Crystal record: Cd3FeCoO6 (R-3c)

The starting structure is that of Ca3Co2O6 (R-3c), with the Co on one of its sites replaced by Fe, and Ca replaced by Cd.

Method
VASP relaxed the atoms and the lattice in PBE+U, with PBE PAW potentials (O, Fe_pv, Co, Cd), a 520 eV cutoff, Gaussian smearing of 0.05 eV, U = 5.3 eV on Fe d, U = 3.32 eV on Co d and 4×4×4 k-points along the computed cell's own vectors. r2SCAN was run once at that geometry, with no U, from the same starting spins. The spins are collinear and spin–orbit coupling is left out, so no moment has an orbital part. An atom's moment is the part within a sphere round it, so the atoms' moments needn't add up to the cell's. In a test, such moments on V to Ni lay typically 0.2 to 0.4 μB from measured ordered moments. In a test, a search of spin orders like the one below ended with antiparallel spins for three in four known antiferromagnets, and with parallel ones for seven in eight ferromagnets.

Computing times, on virtual CPUs of a shared Intel Xeon server
Method | k-points | Work | Runs | Total CPU time
PBE+U (VASP) | 4×4×4 | 1 cell of 22 atoms, relaxed | 14 | 4.7 h
r2SCAN (VASP) | 4×4×4 | 1 cell of 22 atoms, fixed geometry | 1 | 37 min
A total includes any relaxation, mostly from another method's geometry, and further runs for band edges, spin states, other properties or references, whose cells and meshes can differ.

The atoms moved far, or the cell changed much in shape, as it relaxed. So its bonds may not be those of the starting structure. The PBE+U formation energy is against the pure elements, each relaxed by the same method but with no U on Fe or Co. It includes the fitted corrections of Wang et al. (2021) that the Materials Project uses: −0.687 eV for each O, −2.256 eV for each Fe and −1.638 eV for each Co. In a test on known compounds, such values lay typically 0.05 eV per atom from measured enthalpies, and over 0.18 in one case of ten. It doesn't show whether the crystal is stable against other compounds.

Results
Property | Method and value
Net spin moment of the 22-atom cell | PBE+U gives 0.00 μB, r2SCAN gives 0.00 μB
Formation energy | PBE+U gives −1.337 eV/atom
Volume | PBE+U gives 12.70 Å³ per atom

In PBE+U the state given has antiparallel spins that cancel, and a gap at the computed k-points. Its spins started with sizes of 5 μB on Fe. The crystal was first relaxed from a start with parallel spins, and one other pattern of signs was then tried at that geometry. That lay 12 meV per atom of Fe below the first state, so it was relaxed in its turn and is the one given. The first had parallel spins, with a net moment of 10.00 μB for this cell. An order that wasn't tried may lie lower. The same was done from high starting moments on Co, which ended 74 meV per atom higher, with up to 3.0 μB on Co. The relaxation kept the symmetry of the atoms and their starting spins. Any distortions of under 0.02 Å were then averaged out.

Structure
The crystal is trigonal (R-3c). Its 22-atom cell in JSON:
{"lattice_angstrom": [[4.8513, 2.8009, 3.426], [-4.8513, 2.8009, 3.426], [0.0, -5.6018, 3.426]], "species": ["O", "O", "O", "O", "O", "O", "O", "O", "O", "O", "O", "O", "Fe", "Fe", "Co", "Co", "Cd", "Cd", "Cd", "Cd", "Cd", "Cd"], "fractional": [[0.7312, 0.4544, 0.7181], [0.7181, 0.7312, 0.4544], [0.4544, 0.7181, 0.7312], [0.0456, 0.7688, 0.7819], [0.7819, 0.0456, 0.7688], [0.7688, 0.7819, 0.0456], [0.2688, 0.5456, 0.2819], [0.2819, 0.2688, 0.5456], [0.5456, 0.2819, 0.2688], [0.9544, 0.2312, 0.2181], [0.2312, 0.2181, 0.9544], [0.2181, 0.9544, 0.2312], [0.0, 0.0, 0.0], [0.5, 0.5, 0.5], [0.25, 0.25, 0.25], [0.75, 0.75, 0.75], [0.5754, 0.25, 0.9246], [0.25, 0.9246, 0.5754], [0.9246, 0.5754, 0.25], [0.4246, 0.75, 0.0754], [0.0754, 0.4246, 0.75], [0.75, 0.0754, 0.4246]]}

Spin moments in μB, in the same order of atoms:
PBE+U: −0.07 −0.07 −0.07 0.07 0.07 0.07 −0.07 −0.07 −0.07 0.07 0.07 0.07 4.25 −4.25 0.00 0.00 0.00 0.00 0.00 0.00 0.00 0.00
r2SCAN: −0.09 −0.09 −0.09 0.09 0.09 0.09 −0.09 −0.09 −0.09 0.09 0.09 0.09 4.06 −4.06 0.00 0.00 0.00 0.00 0.00 0.00 0.00 0.00